Computed properties of Sn4SPoTe2 (Fmm2)

This crystal was modelled from Ge4SSeTe2 (Fmm2) by replacing Se by Po, then replacing Ge by Sn.

How was it computed?
VASP relaxed the cell in r2SCAN, with PBE PAW potentials (S, Sn_d, Te, Po_d), a 500 eV cutoff, Gaussian smearing of 0.02 eV. A copy was also relaxed with PBEsol (VASP) and the machine-learned potential PET-MAD-S 1.6.

Computing times, on virtual CPUs of a shared Intel Xeon server
Method | k-points | One run
r2SCAN (VASP) | 5×5×5 | 3.6 min on 4 CPUs
PBEsol (VASP) | 5×5×5 | 3 min on 2 CPUs
HSE06 (VASP) | 3×3×3 | 6.7 min on 16 CPUs
PET-MAD-S 1.6 | n/a | under 1 s on 1 CPU
One run is the wall time to compute the 8-atom cell from scratch, at fixed geometry with those k-points, plus any analysis of its bands, orbitals and charges, which differs between methods. Semilocal runs correct the energies, forces and stresses of HSE06 (VASP) for a coarse k-mesh, and a single run's time leaves them out.

The formation energy's elemental references include the S8 molecule.

Where are the atoms?
The crystal is orthorhombic (Fmm2). Its primitive cell in fractional coordinates:
a, b, c = 7.808, 6.41, 7.698 Å; α, β, γ = 66.48°, 48.83°, 64.69°
S 0.4548 0.4548 0.5452
Sn 0.2655 0.7419 0.2581
Sn 0.7419 0.2655 0.7345
Sn 0.0431 0.488 0.9569
Sn 0.488 0.0431 0.512
Po 0.9831 0.9831 0.0169
Te 0.2289 0.2289 0.2711
Te 0.7289 0.7289 0.7711

What does the calculation predict?
Formation energy (eV/atom): r2SCAN gives −0.245, PBEsol gives −0.264, PET-MAD-S 1.6 gives −0.253
Volume per atom (Å³): r2SCAN gives 32.28, PBEsol gives 30.66, PET-MAD-S 1.6 gives 32.76

It has no band gap in r2SCAN.

What is known of its stability?
At 0 K, PET-MAD-S 1.6 finds it unstable, with imaginary vibration at the zone centre (down to 62i cm⁻¹).